Relaxed structures: La2ScAlO6

In La2ScAlO6, every La atom was replaced by Y or Bi. Each began in the structure of La2ScAlO6, and the atoms and the lattice relaxed within its symmetry.

Y2ScAlO6 (P4/mmm), unstable to distortion according to a learned potential, relaxed in r2SCAN (our DFT code):
{"group": "P4/mmm", "cell": {"a": 3.864, "c": 7.601}, "sites": [["Al", "1b", 0, 0, 0.5], ["O", "2e", 0, 0.5, 0.5], ["O", "2f", 0, 0.5, 0], ["O", "2g", 0, 0, 0.2659], ["Sc", "1a", 0, 0, 0], ["Y", "2h", 0.5, 0.5, 0.2605]]}

Y2ScAlO6 (P4/mmm), held on the lattice of La2ScAlO6, relaxed in r2SCAN (our DFT code):
{"group": "P4/mmm", "cell": {"a": 3.946, "c": 7.758}, "sites": [["Al", "1b", 0, 0, 0.5], ["O", "2e", 0, 0.5, 0.5], ["O", "2f", 0, 0.5, 0], ["O", "2g", 0, 0, 0.2668], ["Sc", "1a", 0, 0, 0], ["Y", "2h", 0.5, 0.5, 0.262]]}

Y2ScAlO6 (P4/mmm), held on the lattice of La2ScAlO6, relaxed in PBEsol (VASP):
{"group": "P4/mmm", "cell": {"a": 3.928, "c": 7.725}, "sites": [["Al", "1b", 0, 0, 0.5], ["O", "2e", 0, 0.5, 0.5], ["O", "2f", 0, 0.5, 0], ["O", "2g", 0, 0, 0.266], ["Sc", "1a", 0, 0, 0], ["Y", "2h", 0.5, 0.5, 0.2613]]}
